Relaxed structures: Nb3Ge

In Nb3Ge, one Nb atom in 24 was replaced by Fe or Au. All runs used one cell of 32 atoms, in which the atoms and the lattice relaxed.

Fe substituting for Nb in Nb3Ge (Pm-3n), 1 in 24, relaxed in r2SCAN:
{"group": "I-4m2", "cell": {"a": 10.249, "c": 10.223}, "sites": [["Fe", "2d", 0, 0.5, 0.75], ["Ge", "8i", 0, 0.2506, 0.876], ["Ge", "8i", 0, 0.2515, 0.3756], ["Nb", "2a", 0, 0, 0], ["Nb", "2b", 0, 0, 0.5], ["Nb", "2c", 0, 0.5, 0.25], ["Nb", "4e", 0, 0, 0.2489], ["Nb", "4f", 0, 0.5, 0.5106], ["Nb", "16j", 0.1244, 0.251, 0.6268], ["Nb", "16j", 0.1259, 0.2509, 0.1239]]}

Fe substituting for Nb in Nb3Ge (Pm-3n), 1 in 24, relaxed in PBEsol:
{"group": "I-4m2", "cell": {"a": 10.168, "c": 10.143}, "sites": [["Fe", "2d", 0, 0.5, 0.75], ["Ge", "8i", 0, 0.251, 0.8757], ["Ge", "8i", 0, 0.2513, 0.3755], ["Nb", "2a", 0, 0, 0], ["Nb", "2b", 0, 0, 0.5], ["Nb", "2c", 0, 0.5, 0.25], ["Nb", "4e", 0, 0, 0.2488], ["Nb", "4f", 0, 0.5, 0.5095], ["Nb", "16j", 0.1241, 0.2508, 0.627], ["Nb", "16j", 0.1258, 0.2508, 0.1238]]}

Fe substituting for Nb in Nb3Ge (Pm-3n), 1 in 24, relaxed in r2SCAN+rVV10:
{"group": "I-4m2", "cell": {"a": 10.221, "c": 10.197}, "sites": [["Fe", "2d", 0, 0.5, 0.75], ["Ge", "8i", 0, 0.2509, 0.8758], ["Ge", "8i", 0, 0.2514, 0.3756], ["Nb", "2a", 0, 0, 0], ["Nb", "2b", 0, 0, 0.5], ["Nb", "2c", 0, 0.5, 0.25], ["Nb", "4e", 0, 0, 0.2488], ["Nb", "4f", 0, 0.5, 0.5103], ["Nb", "16j", 0.1244, 0.2509, 0.6268], ["Nb", "16j", 0.1259, 0.2508, 0.1239]]}

Fe substituting for Nb in Nb3Ge (Pm-3n), 1 in 24, relaxed in HSE06:
{"group": "I-4m2", "cell": {"a": 10.217, "c": 10.166}, "sites": [["Fe", "2d", 0, 0.5, 0.75], ["Ge", "8i", 0, 0.2507, 0.8765], ["Ge", "8i", 0, 0.2517, 0.3754], ["Nb", "2a", 0, 0, 0], ["Nb", "2b", 0, 0, 0.5], ["Nb", "2c", 0, 0.5, 0.25], ["Nb", "4e", 0, 0, 0.2479], ["Nb", "4f", 0, 0.5, 0.5124], ["Nb", "16j", 0.1253, 0.2507, 0.6261], ["Nb", "16j", 0.1274, 0.2511, 0.1243]]}

Au substituting for Nb in Nb3Ge (Pm-3n), 1 in 24, relaxed in r2SCAN:
{"group": "I-4m2", "cell": {"a": 10.273, "c": 10.321}, "sites": [["Au", "2d", 0, 0.5, 0.75], ["Ge", "8i", 0, 0.2424, 0.8813], ["Ge", "8i", 0, 0.2477, 0.3758], ["Nb", "2a", 0, 0, 0], ["Nb", "2b", 0, 0, 0.5], ["Nb", "2c", 0, 0.5, 0.25], ["Nb", "4e", 0, 0, 0.249], ["Nb", "4f", 0, 0.5, 0.0079], ["Nb", "16j", 0.1247, 0.2499, 0.6244], ["Nb", "16j", 0.127, 0.2499, 0.1253]]}

Au substituting for Nb in Nb3Ge (Pm-3n), 1 in 24, relaxed in PBEsol:
{"group": "I-4m2", "cell": {"a": 10.193, "c": 10.244}, "sites": [["Au", "2d", 0, 0.5, 0.75], ["Ge", "8i", 0, 0.2428, 0.881], ["Ge", "8i", 0, 0.2477, 0.3757], ["Nb", "2a", 0, 0, 0], ["Nb", "2b", 0, 0, 0.5], ["Nb", "2c", 0, 0.5, 0.25], ["Nb", "4e", 0, 0, 0.2488], ["Nb", "4f", 0, 0.5, 0.008], ["Nb", "16j", 0.1243, 0.2503, 0.6248], ["Nb", "16j", 0.1267, 0.2498, 0.1253]]}

Au substituting for Nb in Nb3Ge (Pm-3n), 1 in 24, relaxed in r2SCAN+rVV10:
{"group": "I-4m2", "cell": {"a": 10.245, "c": 10.295}, "sites": [["Au", "2d", 0, 0.5, 0.75], ["Ge", "8i", 0, 0.2427, 0.8811], ["Ge", "8i", 0, 0.2478, 0.3757], ["Nb", "2a", 0, 0, 0], ["Nb", "2b", 0, 0, 0.5], ["Nb", "2c", 0, 0.5, 0.25], ["Nb", "4e", 0, 0, 0.249], ["Nb", "4f", 0, 0.5, 0.0077], ["Nb", "16j", 0.1246, 0.2501, 0.6245], ["Nb", "16j", 0.1269, 0.2498, 0.1253]]}

Au substituting for Nb in Nb3Ge (Pm-3n), 1 in 24, relaxed in HSE06:
{"group": "I-4m2", "cell": {"a": 10.241, "c": 10.28}, "sites": [["Au", "2d", 0, 0.5, 0.75], ["Ge", "8i", 0, 0.2423, 0.8815], ["Ge", "8i", 0, 0.2473, 0.3763], ["Nb", "2a", 0, 0, 0], ["Nb", "2b", 0, 0, 0.5], ["Nb", "2c", 0, 0.5, 0.25], ["Nb", "4e", 0, 0, 0.249], ["Nb", "4f", 0, 0.5, 0.0093], ["Nb", "16j", 0.1253, 0.2495, 0.6239], ["Nb", "16j", 0.1274, 0.2498, 0.1255]]}
